Tetragonal YMn2SiP from first principles

YMn2SiP was derived from YFe2SiP (I4mm) by replacing Fe by Mn.

Method
r2SCAN: meta-GGA DFT (our DFT code), gave the structure
HSE06: hybrid DFT (our DFT code), relaxed for itself
PBEsol: plane-wave DFT (our DFT code), relaxed for itself
MACE-MPA-0: machine-learned potential, relaxed for itself

Computing times, on virtual CPUs of a shared AMD EPYC server
Method | k-points | One run
r2SCAN (our DFT code) | 10×10×10 | 2.2 min on 1 CPU
PBEsol (our DFT code) | 10×10×10 | 63 s on 1 CPU
r2SCAN+rVV10 (our DFT code) | 10×10×10 | 66 s on 1 CPU
TM (VASP) | 10×10×10 | not given
HSE06 (our DFT code) | 8×8×8 | 63 s on 8 CPUs
MACE-MPA-0 | n/a | under 1 s on 1 CPU
PBEsol+DMFT (w2dynamics) | 12×12×12 | not given
One run is the wall time to compute the 5-atom cell from scratch, at fixed geometry with those k-points, plus any analysis of its bands, orbitals and charges, which differs between methods. DMFT's k-points and times are for primitive cells, which can have fewer atoms, and one run covers its bands and all the iterations of its loop.

r2SCAN tends to overstate a metal's moments. The formation energy's elemental references include antiferromagnetic fcc Mn and orthorhombic P. HSE06 tends to make a metal's bands too wide and its moments too large, so a GGA is often nearer to measurement. The density of states is a broadened average over interpolated bands, and can be 20% or more from the value at the Fermi level itself. Bulk YMn2SiP was computed with parallel spins. At its relaxed geometry under PBEsol, one antiparallel start ends within 15 meV per magnetic atom, so the true order is left open. That test may not hold for r2SCAN, which finds much larger moments.

Structure
Tetragonal, I4mm (No. 107), with a = 3.822 Å, c = 10.295 Å
Si 2a (0, 0, 0.6180)
P 2a (0, 0, 0.3852)
Mn 4b (0, 1/2, 0.2520)
Y 2a (0, 0, 0.9997)

Stability
At 0 K, r2SCAN finds no imaginary vibration at the zone centre.

Properties
Property | Method and value
Formation energy (eV/atom) | r2SCAN gives −0.837, PBEsol gives −0.878, MACE-MPA-0 gives −0.837
Spin moment per atom (μB) | r2SCAN gives 0.84, HSE06 gives 1.43, PBEsol gives 0.65
Volume per atom (Å³) | r2SCAN gives 15.04, PBEsol gives 14.48, MACE-MPA-0 gives 14.94
Bulk modulus (GPa) | PBEsol gives 158, MACE-MPA-0 gives 123
Density of states at E_F (states/eV per atom) | r2SCAN gives 0.33, HSE06 gives 0.36, PBEsol gives 0.61
Shear modulus (GPa) | PBEsol gives 89, MACE-MPA-0 gives 75

It has no band gap in r2SCAN, and the states at the Fermi level are mainly Mn d and Y d. It has none in HSE06 either. Dynamical mean-field theory (PBEsol+DMFT in w2dynamics; U = 6 eV and J = 0.76 eV on Mn d; a static U of 2 eV on P p) describes the paramagnet at 600 K. Such results depend on U and J, and some true Mott insulators stay metals. The paramagnet is a bad metal, in which d electrons of Mn scatter too strongly to form quasiparticles, so it has no mass enhancement. It has unscreened d moments of up to 1.9 μB.